Relaxed structures: In3Cu5O4

One point defect at a time was put into In3Cu5O4: In vacancy (3-fold site); In interstitial; H interstitial. The perfect cell has 24 atoms. Its lattice was held, and the atoms relaxed.

A neutral In vacancy (3-fold site) in In3Cu5O4 (P2), 24-atom cell, relaxed in PBE:
23
Lattice="4.0488 0 -5.9535 0 -7.3576 0 -4.985 0 -6.6337" pbc="T T T"
O -1.999 -3.29 -11.018
Cu -0.419 -0.616 -9.783
Cu -0.832 -3.262 -9.553
O -1.734 -0.236 -8.518
Cu -3.011 -1.585 -8.43
O 0.362 -3.493 -8.107
Cu 1.451 -1.955 -7.957
O 2.519 -0.47 -7.693
In -2.946 -4.781 -7.546
Cu -0.515 -3.565 -6.461
In -0.582 -0.505 -6.44
Cu 3.856 -3.039 -5.973
O -3.347 -0.691 -5.297
Cu -2.342 -2.179 -4.945
O -1.236 -3.686 -4.732
Cu 1.943 -1.76 -4.457
O 0.921 -0.191 -4.481
In 2.446 -6.046 -3.709
In -2.532 -5.376 -3.453
Cu -0.227 -3.195 -3.231
Cu -0.322 -0.432 -3.125
O 0.746 -3.012 -1.631
In 0.045 -7.304 -0.161

A neutral In interstitial in In3Cu5O4 (P2), 24-atom cell, relaxed in PBE:
25
Lattice="4.0488 0 -5.9535 0 -7.3576 0 -4.985 0 -6.6337" pbc="T T T"
O -2.03 -3.544 -10.865
O -0.223 -0.799 -10.917
In -0.017 -5.968 -9.98
Cu -0.841 -3.364 -9.396
Cu -1.407 -0.857 -9.444
O 0.394 -3.348 -7.946
Cu -3.162 -2.209 -7.946
Cu 1.644 -1.966 -7.821
In -2.518 -5.17 -7.715
O -2.177 -0.692 -7.736
In 1.921 -5.147 -7.437
In -4.598 -7.227 -7.002
In -0.122 -0.106 -6.81
Cu -0.512 -3.109 -6.345
Cu 3.833 -3.519 -5.864
Cu -2.874 -1.992 -4.789
O 0.809 -0.608 -4.781
In -1.221 -5.415 -4.656
O -1.38 -3.088 -4.696
Cu 1.841 -2.091 -4.466
In 1.851 -5.778 -4.234
Cu -0.279 -0.634 -3.286
Cu -0.32 -3.248 -3.1
O -1.229 -0.568 -1.709
O 0.68 -3.643 -1.544

A neutral H interstitial in In3Cu5O4 (P2), 24-atom cell, relaxed in PBE:
25
Lattice="4.0488 0 -5.9535 0 -7.3576 0 -4.985 0 -6.6337" pbc="T T T"
In -0.888 -6.976 -12.478
O -1.741 -3.424 -10.919
Cu -0.69 -0.545 -9.538
Cu -0.647 -3.257 -9.428
H -2.876 -7.317 -9.159
O -2.274 -0.371 -8.49
Cu -3.176 -2.012 -8.3
O 0.464 -3.351 -7.943
Cu 1.714 -1.965 -7.776
In -2.465 -5.07 -7.703
In 1.731 -5.304 -7.584
In -0.065 -0.288 -6.41
Cu -0.457 -3.199 -6.329
Cu 3.98 -3.404 -5.965
O -3.442 -0.332 -4.874
O -1.331 -3.341 -4.71
Cu -2.35 -1.805 -4.75
In -1.935 -5.856 -4.599
O 1.054 -0.461 -4.49
Cu 2.124 -1.951 -4.411
In 1.717 -5.267 -4.348
Cu -0.26 -3.36 -3.174
Cu -0.177 -0.611 -3.104
O 0.794 -3.554 -1.625
O -1.154 -0.59 -1.546
